Relaxed structures: ScTaFe2

Films of ScTaFe2 with (110) faces were cut to different thicknesses. Each has the bulk's composition, and bare surfaces. The in-plane lattice was held at the bulk's, and all atoms relaxed.

The (110) surface of ScTaFe2 (Fm-3m), 4.3 Å film, relaxed in PBEsol (VASP) (doubtful):
8
Lattice="4.2812 0 0 0 6.0546 0 0 0 15.1409" pbc="T T F"
Sc 2.141 3.027 6.164
Ta 2.141 0 6.732
Fe 0 1.325 6.742
Fe 0 4.73 6.742
Fe 2.141 1.703 8.399
Ta 0 3.027 8.409
Fe 2.141 4.352 8.399
Sc 0 0 8.977

The (110) surface of ScTaFe2 (Fm-3m), 6.4 Å film, relaxed in PBEsol (VASP) (doubtful):
12
Lattice="4.2812 0 0 0 6.0546 0 0 0 17.2818" pbc="T T F"
Sc 2.141 3.027 6.247
Ta 2.141 0 6.64
Fe 0 1.445 6.65
Fe 0 4.609 6.65
Sc 0 0 8.641
Fe 2.141 1.559 8.641
Ta 0 3.027 8.641
Fe 2.141 4.495 8.641
Ta 2.141 0 10.642
Fe 0 1.445 10.632
Fe 0 4.609 10.632
Sc 2.141 3.027 11.035

The (110) surface of ScTaFe2 (Fm-3m), 8.6 Å film, relaxed in PBEsol (VASP) (doubtful):
16
Lattice="4.2812 0 0 0 6.0546 0 0 0 19.4228" pbc="T T F"
Sc 2.141 3.027 6.212
Ta 2.141 0 6.659
Fe 0 1.409 6.666
Fe 0 4.646 6.666
Ta 0 3.027 8.497
Fe 2.141 1.528 8.6
Fe 2.141 4.527 8.6
Sc 0 0 8.746
Sc 2.141 3.027 10.677
Fe 0 1.5 10.823
Fe 0 4.555 10.823
Ta 2.141 0 10.926
Fe 2.141 1.618 12.757
Ta 0 3.027 12.764
Fe 2.141 4.436 12.757
Sc 0 0 13.211
